Crystal record: AgAsF4 (Pmn21)

AgAsF4 was modelled from AgSbF4 (Pmn21; itself made from CaH2 by substitution) by replacing Sb by As.

Method
We optimised the atoms and lattice with plane-wave PBEsol in VASP, keeping the symmetry. We then ran the hybrid HSE06@PBE (GPAW) and r2SCAN (VASP) on the result.

Computing times, on virtual CPUs of a shared Intel Xeon server
Method | k-points | One run
PBEsol (VASP) | 7×4×3 | not given
r2SCAN (VASP) | 7×4×3 | not given
HSE06@PBE (GPAW) | 4×2×2 | 2.5 min on 2 CPUs
One run is the wall time to compute the 12-atom cell from scratch, at fixed geometry with those k-points, plus any analysis of its bands, orbitals and charges, which differs between methods.

A machine-learned potential finds that this structure, once disturbed, distorts and gains at least 102 meV per atom.

Structure
The crystal is orthorhombic (Pmn21). Its primitive cell in extended XYZ format, in Å:
12
Lattice="3.4006 0 0 0 6.0775 0 0 0 7.4382" pbc="T T T"
F 1.7 1.978 6.481
F 0 1.714 1.095
F 1.7 4.363 4.814
F 0 4.1 2.762
F 0 0.923 4.376
F 1.7 2.381 3.289
F 0 3.696 7.008
F 1.7 5.155 0.657
Ag 1.7 6.071 2.805
Ag 0 0.006 6.524
As 0 3.049 4.269
As 1.7 3.029 0.55

As has 6 F at 1.84 to 2.22 Å.

Properties
Band gap (eV): PBEsol gives 2.11, HSE06@PBE gives 4.05, r2SCAN gives 2.51
Formation energy (eV/atom): PBEsol gives −1.586
Volume per atom (Å³): PBEsol gives 12.81
Harmonic-mean electron mass (m_e): PBEsol gives 0.783, r2SCAN gives 0.784

In PBEsol the gap is indirect; the valence edge is mainly Ag d; the conduction edge is mainly As p, Ag s and F p. The machine-learned potential PET-MAD-S 1.6 has no result, as it relaxes the crystal to another structure.